Relaxed structures: MoSbBi

In MoSbBi, every Mo atom was replaced by Cr or W. Each began in the structure of MoSbBi, and the atoms and the lattice relaxed within its symmetry.

MoSbBi (started in C2/m), relaxed in rev-vdW-DF2 (VASP) (doubtful: it relaxed to a cell whose proportions differ from the given one's by over 8%):
{"group": "I4/mmm", "cell": {"a": 3.254, "c": 28.448}, "sites": [["Bi", "4e", 0, 0, 0.054], ["Mo", "4e", 0, 0, 0.2261], ["Sb", "4e", 0, 0, 0.3374]]}

CrSbBi (started in C2/m), relaxed in rev-vdW-DF2 (VASP) (doubtful: it relaxed to a cell whose proportions differ from the given one's by over 8%):
{"group": "I4/mmm", "cell": {"a": 3.149, "c": 28.359}, "sites": [["Bi", "4e", 0, 0, 0.0548], ["Cr", "4e", 0, 0, 0.2306], ["Sb", "4e", 0, 0, 0.3304]]}

WSbBi (started in C2/m), relaxed in rev-vdW-DF2 (VASP) (doubtful: it relaxed to a cell whose proportions differ from the given one's by over 8%):
{"group": "I4/mmm", "cell": {"a": 3.258, "c": 28.633}, "sites": [["Bi", "4e", 0, 0, 0.0538], ["Sb", "4e", 0, 0, 0.3384], ["W", "4e", 0, 0, 0.226]]}

CrSbBi (C2/m), held on the lattice of MoSbBi, relaxed in r2SCAN+rVV10 (VASP):
{"group": "C2/m", "cell": {"a": 4.579, "b": 4.579, "c": 14.65, "beta": 98.98}, "sites": [["Bi", "4i", 0.0527, 0, 0.1058], ["Cr", "4i", 0.2314, 0, 0.4628], ["Sb", "4i", 0.1737, 0.5, 0.3471]]}

CrSbBi (C2/m), held on the lattice of MoSbBi, relaxed in rev-vdW-DF2 (VASP) (doubtful: it relaxed to a cell whose proportions differ from the given one's by over 8%):
{"group": "C2/m", "cell": {"a": 4.601, "b": 4.602, "c": 14.405, "beta": 99.11}, "sites": [["Bi", "4i", 0.0539, 0, 0.1084], ["Cr", "4i", 0.2311, 0, 0.462], ["Sb", "4i", 0.1725, 0.5, 0.3438]]}
